Relaxed structures: Pt

Hydrostatic pressure was applied to Pt. The atoms and the lattice relaxed at each pressure.

Pt (Fm-3m), at 4 GPa, relaxed in r2SCAN (VASP):
{"group": "Fm-3m", "cell": {"a": 3.925}, "sites": [["Pt", "4a", 0, 0, 0]]}

Pt (Fm-3m), at 4 GPa, relaxed in PBEsol (Quantum ESPRESSO):
{"group": "Fm-3m", "cell": {"a": 3.898}, "sites": [["Pt", "4a", 0, 0, 0]]}

Pt (Fm-3m), at 4 GPa, relaxed in LAK (VASP):
{"group": "Fm-3m", "cell": {"a": 3.98}, "sites": [["Pt", "4a", 0, 0, 0]]}

Pt (Fm-3m), at 4 GPa, relaxed in rev-vdW-DF2 (CP2K):
{"group": "Fm-3m", "cell": {"a": 3.937}, "sites": [["Pt", "4a", 0, 0, 0]]}

Pt (Fm-3m), at 8 GPa, relaxed in r2SCAN (VASP):
{"group": "Fm-3m", "cell": {"a": 3.908}, "sites": [["Pt", "4a", 0, 0, 0]]}

Pt (Fm-3m), at 8 GPa, relaxed in PBEsol (Quantum ESPRESSO):
{"group": "Fm-3m", "cell": {"a": 3.882}, "sites": [["Pt", "4a", 0, 0, 0]]}

Pt (Fm-3m), at 8 GPa, relaxed in LAK (VASP):
{"group": "Fm-3m", "cell": {"a": 3.958}, "sites": [["Pt", "4a", 0, 0, 0]]}

Pt (Fm-3m), at 8 GPa, relaxed in rev-vdW-DF2 (CP2K):
{"group": "Fm-3m", "cell": {"a": 3.92}, "sites": [["Pt", "4a", 0, 0, 0]]}

Pt (Fm-3m), at 16 GPa, relaxed in r2SCAN (VASP):
{"group": "Fm-3m", "cell": {"a": 3.877}, "sites": [["Pt", "4a", 0, 0, 0]]}

Pt (Fm-3m), at 16 GPa, relaxed in PBEsol (Quantum ESPRESSO):
{"group": "Fm-3m", "cell": {"a": 3.852}, "sites": [["Pt", "4a", 0, 0, 0]]}

Pt (Fm-3m), at 16 GPa, relaxed in LAK (VASP):
{"group": "Fm-3m", "cell": {"a": 3.92}, "sites": [["Pt", "4a", 0, 0, 0]]}

Pt (Fm-3m), at 16 GPa, relaxed in rev-vdW-DF2 (CP2K):
{"group": "Fm-3m", "cell": {"a": 3.888}, "sites": [["Pt", "4a", 0, 0, 0]]}
